Relaxed structures: Ta4CoSi

Films of Ta4CoSi with (100) faces were cut to different thicknesses. Each has the bulk's composition, and bare surfaces. Indices refer to the conventional cell of the ordered crystal (I422). The in-plane lattice was held at the bulk's, and all atoms relaxed.

Ta4CoSi (I422), relaxed in PBEsol:
{"group": "I422", "cell": {"a": 6.125, "c": 4.948}, "sites": [["Co", "2a", 0, 0, 0], ["Si", "2b", 0, 0, 0.5], ["Ta", "8j", 0.16, 0.34, 0.75]]}

The (100) surface of Ta4CoSi (I422), 6.1 Å film, relaxed in r2SCAN:
12
Lattice="6.1544 0 0 0 4.9735 0 0 0 18.0229" pbc="T T F"
Ta 0.998 1.422 6.718
Ta 5.156 3.552 6.718
Si 3.077 0 7.37
Co 3.077 2.487 7.373
Ta 5.179 1.236 8.499
Ta 0.975 3.737 8.499
Ta 2.102 1.251 9.524
Ta 4.052 3.723 9.524
Co 0 0 10.65
Si 0 2.487 10.653
Ta 4.075 1.065 11.305
Ta 2.079 3.908 11.305

The (100) surface of Ta4CoSi (I422), 6.1 Å film, relaxed in PBEsol:
12
Lattice="6.1248 0 0 0 4.9482 0 0 0 18.0229" pbc="T T F"
Ta 0.97 1.402 6.748
Ta 5.155 3.546 6.748
Si 3.062 0 7.352
Co 3.062 2.474 7.366
Ta 5.144 1.225 8.517
Ta 0.981 3.723 8.517
Ta 2.082 1.249 9.506
Ta 4.043 3.699 9.506
Co 0 0 10.657
Si 0 2.474 10.671
Ta 4.033 1.072 11.275
Ta 2.092 3.877 11.275

The (100) surface of Ta4CoSi (I422), 9.2 Å film, relaxed in r2SCAN:
18
Lattice="6.1544 0 0 0 4.9735 0 0 0 21.0854" pbc="T T F"
Ta 0.988 1.379 6.72
Ta 5.166 3.594 6.72
Si 3.077 0 7.377
Co 3.077 2.487 7.351
Ta 5.151 1.227 8.471
Ta 1.003 3.746 8.471
Ta 2.109 1.237 9.54
Ta 4.046 3.736 9.54
Co 0 0 10.543
Si 0 2.487 10.543
Ta 4.046 1.237 11.546
Ta 2.109 3.736 11.546
Ta 1.003 1.227 12.614
Ta 5.151 3.746 12.614
Si 3.077 0 13.708
Co 3.077 2.487 13.734
Ta 5.166 1.379 14.365
Ta 0.988 3.594 14.365

The (100) surface of Ta4CoSi (I422), 9.2 Å film, relaxed in PBEsol:
18
Lattice="6.1248 0 0 0 4.9482 0 0 0 21.0854" pbc="T T F"
Ta 0.959 1.357 6.757
Ta 5.166 3.592 6.757
Si 3.062 0 7.362
Co 3.062 2.474 7.359
Ta 5.109 1.217 8.486
Ta 1.015 3.731 8.486
Ta 2.105 1.229 9.539
Ta 4.019 3.72 9.539
Co 0 0 10.543
Si 0 2.474 10.543
Ta 4.019 1.229 11.547
Ta 2.105 3.72 11.547
Ta 1.015 1.217 12.6
Ta 5.109 3.731 12.6
Si 3.062 0 13.724
Co 3.062 2.474 13.726
Ta 5.166 1.357 14.328
Ta 0.959 3.592 14.328

The (100) surface of Ta4CoSi (I422), 12.2 Å film, relaxed in r2SCAN:
24
Lattice="6.1544 0 0 0 4.9735 0 0 0 24.1479" pbc="T T F"
Ta 0.994 1.388 6.704
Ta 5.16 3.586 6.704
Si 3.077 0 7.381
Co 3.077 2.487 7.355
Ta 5.164 1.236 8.463
Ta 0.991 3.737 8.463
Ta 2.09 1.233 9.535
Ta 4.065 3.741 9.535
Co 0 0 10.536
Si 0 2.487 10.552
Ta 4.059 1.249 11.52
Ta 2.096 3.724 11.52
Ta 0.981 1.237 12.628
Ta 5.173 3.736 12.628
Si 3.077 0 13.596
Co 3.077 2.487 13.611
Ta 5.167 1.254 14.613
Ta 0.987 3.719 14.613
Ta 2.087 1.251 15.685
Ta 4.068 3.723 15.685
Co 0 0 16.793
Si 0 2.487 16.767
Ta 4.071 1.099 17.444
Ta 2.083 3.875 17.444

The (100) surface of Ta4CoSi (I422), 12.2 Å film, relaxed in PBEsol:
24
Lattice="6.1248 0 0 0 4.9482 0 0 0 24.1479" pbc="T T F"
Ta 0.963 1.371 6.748
Ta 5.161 3.577 6.748
Si 3.062 0 7.37
Co 3.062 2.474 7.368
Ta 5.122 1.225 8.485
Ta 1.003 3.723 8.485
Ta 2.088 1.226 9.54
Ta 4.036 3.722 9.54
Co 0 0 10.548
Si 0 2.474 10.556
Ta 4.038 1.239 11.52
Ta 2.086 3.709 11.52
Ta 0.976 1.235 12.628
Ta 5.149 3.713 12.628
Si 3.062 0 13.592
Co 3.062 2.474 13.6
Ta 5.151 1.248 14.607
Ta 0.974 3.7 14.607
Ta 2.059 1.249 15.663
Ta 4.066 3.699 15.663
Co 0 0 16.78
Si 0 2.474 16.778
Ta 4.026 1.103 17.4
Ta 2.099 3.845 17.4
